Relaxed structures: SnGe8Si3

One point defect at a time was put into SnGe8Si3: Si vacancy (next to 3 Ge and 1 Si); Ge-on-Si antisite (next to 3 Ge and 1 Si); Ge vacancy (site 6 of 8). The perfect cell has 24 atoms. Its lattice was held, and the atoms relaxed.

SnGe8Si3 (Cm), relaxed in r2SCAN:
{"group": "Cm", "cell": {"a": 20.886, "b": 4.027, "c": 6.965, "beta": 109.47}, "sites": [["Ge", "2a", 0.0003, 0, 0.9935], ["Ge", "2a", 0.0006, 0.5, 0.5067], ["Ge", "2a", 0.0399, 0.5, 0.2084], ["Ge", "2a", 0.1647, 0.5, 0.3436], ["Ge", "2a", 0.207, 0, 0.5461], ["Ge", "2a", 0.3336, 0, 0.6741], ["Ge", "2a", 0.3404, 0.5, 0.1681], ["Ge", "2a", 0.3765, 0, 0.3806], ["Si", "2a", 0.0413, 0, 0.7051], ["Si", "2a", 0.1602, 0, 0.8138], ["Si", "2a", 0.3773, 0.5, 0.8743], ["Sn", "2a", 0.2077, 0.5, 0.0357]]}

SnGe8Si3 (started in Cm), relaxed in PBEsol (doubtful: it relaxed to a cell whose proportions differ from the given one's by over 8%):
24
Lattice="-2.318 -4.0253 6.5569 2.318 -4.0253 -6.5569 10.4312 -2.0127 0.0001" pbc="T T T"
Ge 2.308 -4.025 -6.509
Sn 5.774 -6.038 -4.064
Si 2.305 -4.026 -4.081
Ge 8.235 -6.038 -3.192
Si 4.485 -4.025 -3.234
Ge 4.627 -8.05 -0.865
Ge 4.627 -4.025 -0.865
Ge 1.127 -6.038 -0.843
Si 8.149 -6.038 -0.781
Ge 1.127 -2.012 -0.843
Si 8.149 -2.013 -0.781
Ge 3.468 -6.038 -0.094
Ge 3.468 -2.012 -0.094
Ge 6.977 -8.051 -0.048
Ge -0.01 -4.025 0.048
Ge 6.977 -4.026 -0.048
Ge 6.992 -8.051 2.438
Ge 6.992 -4.025 2.438
Sn 3.456 -6.038 2.493
Si -0.013 -4.026 2.476
Ge -1.132 -6.038 3.241
Ge -1.132 -2.013 3.241
Si 2.167 -4.025 3.322
Ge 5.917 -6.038 3.365

A neutral Ge-on-Si antisite (next to 3 Ge and 1 Si) in SnGe8Si3 (Cm), 24-atom cell, relaxed in r2SCAN:
24
Lattice="-2.3223 -4.0268 6.5664 2.3223 -4.0268 -6.5664 10.4444 -2.0134 -0.0022" pbc="T T T"
Ge 12.754 -6.04 -6.552
Sn 5.79 -6.047 -4.074
Ge 2.312 -4.027 -4.085
Ge 8.25 -6.044 -3.2
Si 4.534 -4.028 -3.225
Ge 4.631 -8.053 -0.868
Ge 4.638 -4.027 -0.859
Ge 1.131 -6.041 -0.845
Si 8.159 -6.04 -0.787
Ge 1.131 -2.013 -0.845
Si 8.154 -2.013 -0.794
Ge 3.472 -6.04 -0.096
Ge 3.473 -2.013 -0.095
Ge 6.985 -8.053 -0.046
Ge -0.011 -4.027 0.046
Ge 6.99 -4.027 -0.04
Ge 6.991 -8.049 2.443
Ge 7.001 -4.031 2.447
Sn 3.457 -6.033 2.489
Si -0.014 -4.027 2.479
Ge 9.291 -8.028 3.254
Si 2.168 -4.025 3.327
Ge -1.149 -2.04 3.258
Ge 5.911 -6.037 3.361

A neutral Ge-on-Si antisite (next to 3 Ge and 1 Si) in SnGe8Si3 (Cm), 24-atom cell, relaxed in PBEsol (doubtful: it relaxed to a cell whose proportions differ from the given one's by over 8%):
24
Lattice="-2.318 -4.0253 6.5569 2.318 -4.0253 -6.5569 10.4312 -2.0127 0.0001" pbc="T T T"
Ge 12.735 -6.038 -6.54
Sn 5.785 -6.046 -4.065
Ge 2.308 -4.026 -4.078
Ge 8.242 -6.042 -3.192
Si 4.528 -4.027 -3.22
Ge 4.626 -8.05 -0.865
Ge 4.634 -4.025 -0.855
Ge 1.126 -6.038 -0.843
Si 8.149 -6.038 -0.781
Ge 1.125 -2.012 -0.843
Si 8.142 -2.013 -0.788
Ge 3.467 -6.038 -0.097
Ge 3.467 -2.012 -0.096
Ge 6.976 -8.05 -0.049
Ge -0.011 -4.026 0.047
Ge 6.982 -4.026 -0.042
Ge 6.982 -8.046 2.437
Ge 6.993 -4.03 2.441
Sn 3.454 -6.03 2.488
Si -0.014 -4.025 2.475
Ge 9.281 -8.024 3.251
Si 2.164 -4.024 3.323
Ge -1.145 -2.04 3.253
Ge 5.906 -6.035 3.36
